MgCuVF6 (P-31c)

The starting structure is that of LiCdCoF6 (P-31c), with Co replaced by V, Cd replaced by Mg, and Li replaced by Cu.

Method
VASP relaxed the atoms and the lattice in PBE+U, with PBE PAW potentials (F, Mg, V_pv, Cu), a 520 eV cutoff, Gaussian smearing of 0.05 eV, U = 3.25 eV on V d and 5×5×3 k-points along the computed cell's own vectors. r2SCAN was run once at that geometry, with no U, from the same starting spins. The spins are collinear and spin–orbit coupling is left out, so no moment has an orbital part. An atom's moment is the part within a sphere round it, so the atoms' moments needn't add up to the cell's. In a test, such moments on V to Ni lay typically 0.2 to 0.4 μB from measured ordered moments. In a test, a search of spin orders like the one below ended with antiparallel spins for three in four known antiferromagnets, and with parallel ones for seven in eight ferromagnets.

Computing times, on virtual CPUs of a shared Intel Xeon server
Method | k-points | Work | Runs | Total CPU time
PBE+U (VASP) | 5×5×3 | 1 cell of 18 atoms, relaxed | 3 | 46 min
r2SCAN (VASP) | 5×5×3 | 1 cell of 18 atoms, fixed geometry | 1 | 5.6 h
A total includes any relaxation, mostly from another method's geometry, and further runs for band edges, spin states, other properties or references, whose cells and meshes can differ.

The PBE+U formation energy is against the pure elements, each relaxed by the same method but with no U on V. It includes the fitted corrections of Wang et al. (2021) that the Materials Project uses: −0.462 eV for each F and −1.700 eV for each V. In a test on known compounds, such values lay typically 0.05 eV per atom from measured enthalpies, and over 0.18 in one case of ten. It doesn't show whether the crystal is stable against other compounds.

Results
Net spin moment of the 18-atom cell: PBE+U gives 4.00 μB, r2SCAN gives 4.00 μB
Formation energy: PBE+U gives −2.913 eV/atom
Volume: PBE+U gives 12.01 Å³ per atom

In PBE+U the state given has parallel spins, and a gap at the computed k-points. Its spins started with sizes of 3 μB on V and 1 μB on Cu. The crystal was first relaxed from a start with parallel spins, and one other pattern of signs was then tried at that geometry. The first state is the one given. The other had antiparallel spins that cancel, and lay within 1 meV per atom of V of it, above or below. So small a difference leaves the true order open. The relaxation kept the symmetry of the atoms and their starting spins. Any distortions of under 0.02 Å were then averaged out.

Structure
The crystal is trigonal (P-31c). Its 18-atom cell in POSCAR format:
MgCuVF6
1.0
5.2032 0 0
-2.6016 4.5061 0
0 0 9.2183
F Mg V Cu
12 2 2 2
Direct
0.966 0.6603 0.3757
0.6943 0.034 0.3757
0.034 0.3397 0.6243
0.6603 0.966 0.8757
0.3057 0.3397 0.8757
0.6603 0.6943 0.6243
0.3397 0.034 0.1243
0.966 0.3057 0.1243
0.034 0.6943 0.8757
0.3057 0.966 0.6243
0.3397 0.3057 0.3757
0.6943 0.6603 0.1243
0 0 0
0 0 0.5
0.6667 0.3333 0.25
0.3333 0.6667 0.75
0.3333 0.6667 0.25
0.6667 0.3333 0.75

Spin moments in μB, in the same order of atoms:
PBE+U: 0.00 0.00 0.00 0.00 0.00 0.00 0.00 0.00 0.00 0.00 0.00 0.00 0.00 0.00 1.96 1.96 −0.07 −0.07
r2SCAN: 0.00 0.00 0.00 0.00 0.00 0.00 0.00 0.00 0.00 0.00 0.00 0.00 0.00 0.00 2.00 2.00 −0.16 −0.16